Crystal record: TaIn2F8 (C2/m)

This crystal was built from VB2F8 (C2/m) by replacing V by Ta, then replacing B by In.

r2SCAN+rVV10: meta-GGA DFT (our DFT code), gave the structure
rVV10: plane-wave DFT (our DFT code), relaxed for itself

Computing times, on virtual CPUs of a shared Intel Xeon server
Method | k-points | One run
r2SCAN+rVV10 (our DFT code) | 7×7×6 | 3.2 min on 1 CPU
rVV10 (our DFT code) | 7×7×6 | 2 min on 1 CPU
mBEEF (VASP) | 7×7×6 | not given
r2SCAN (our DFT code) | 7×7×6 | 2.4 min on 4 CPUs
HSE06 (our DFT code) | 7×7×6 | 87 s on 8 CPUs
One run is the wall time to compute the 11-atom cell from scratch, at fixed geometry with those k-points, plus any analysis of its bands, orbitals and charges, which differs between methods.

An atom moved by 1.5 Å as the cell relaxed, so its bonds may not be those that it was built with. The cell's proportions changed by 67% as it relaxed. A machine-learned potential finds that this structure, once disturbed, distorts and gains at least 78 meV per atom. The density of states is a broadened average over interpolated bands, and can be 20% or more from the value at the Fermi level itself.

The crystal is monoclinic (C2/m). Its primitive cell in JSON:
{"lattice_angstrom": [[7.8801, -2.509, -0.8371], [7.8801, 2.509, -0.8371], [-2.0139, 0.0, 4.5509]], "species": ["In", "In", "F", "F", "F", "F", "F", "F", "F", "F", "Ta"], "fractional": [[0.26, 0.26, 0.8392], [0.74, 0.74, 0.1608], [0.088, 0.088, 0.438], [0.912, 0.912, 0.562], [0.2783, 0.2783, 0.4593], [0.7217, 0.7217, 0.5407], [0.8194, 0.3366, 0.9491], [0.1806, 0.6634, 0.0509], [0.6634, 0.1806, 0.0509], [0.3366, 0.8194, 0.9491], [0.0, 0.0, 0.0]]}

Property | r2SCAN+rVV10 | rVV10
Formation energy (eV/atom) | −2.872 | −2.742
Volume per atom (Å³) | 15.59 | 16.40
Density of states within 0.4 eV of E_F (states/eV per atom) | 0.05 | 0.08
Highest phonon at Γ (cm⁻¹) | 716 | 674

It has no band gap in r2SCAN+rVV10. It has none in HSE06 either.

At 0 K, r2SCAN+rVV10 finds it unstable, with imaginary vibration at the zone centre (down to 134i cm⁻¹).